Relaxed structures: TaNbO5

In TaNbO5 at 6 GPa, every Nb atom was replaced by V or Sb. Each began in the structure of TaNbO5, and the atoms and the lattice relaxed at 6 GPa within its symmetry.

TaVO5 (Pm), at 6 GPa, relaxed in r2SCAN (VASP):
{"group": "Pm", "cell": {"a": 3.715, "b": 3.585, "c": 6.21, "beta": 98.59}, "sites": [["O", "1a", 0.1294, 0, 0.494], ["O", "1a", 0.2599, 0, 0.1044], ["O", "1a", 0.7038, 0, 0.8605], ["O", "1b", 0.1794, 0.5, 0.7913], ["O", "1b", 0.7201, 0.5, 0.2822], ["Ta", "1a", 0.7979, 0, 0.1998], ["V", "1a", 0.2094, 0, 0.7677]]}

TaVO5 (Pm), at 6 GPa, relaxed in PBE (VASP):
{"group": "Pm", "cell": {"a": 3.757, "b": 3.613, "c": 6.301, "beta": 99.59}, "sites": [["O", "1a", 0.1217, 0, 0.4971], ["O", "1a", 0.2644, 0, 0.1079], ["O", "1a", 0.7001, 0, 0.861], ["O", "1b", 0.1744, 0.5, 0.7926], ["O", "1b", 0.7316, 0.5, 0.277], ["Ta", "1a", 0.803, 0, 0.1963], ["V", "1a", 0.2048, 0, 0.7681]]}

TaSbO5 (Pm), at 6 GPa, relaxed in r2SCAN (VASP):
{"group": "Pm", "cell": {"a": 3.802, "b": 3.767, "c": 6.502, "beta": 101.0}, "sites": [["O", "1a", 0.0909, 0, 0.491], ["O", "1a", 0.2767, 0, 0.1117], ["O", "1a", 0.7051, 0, 0.8727], ["O", "1b", 0.1689, 0.5, 0.7871], ["O", "1b", 0.7463, 0.5, 0.231], ["Sb", "1a", 0.18, 0, 0.7908], ["Ta", "1a", 0.8322, 0, 0.2156]]}

TaSbO5 (Pm), at 6 GPa, relaxed in PBE (VASP):
{"group": "Pm", "cell": {"a": 3.845, "b": 3.813, "c": 6.642, "beta": 102.6}, "sites": [["O", "1a", 0.0596, 0, 0.4958], ["O", "1a", 0.2878, 0, 0.1176], ["O", "1a", 0.7026, 0, 0.8753], ["O", "1b", 0.1614, 0.5, 0.784], ["O", "1b", 0.7718, 0.5, 0.217], ["Sb", "1a", 0.1736, 0, 0.7951], ["Ta", "1a", 0.8434, 0, 0.2153]]}
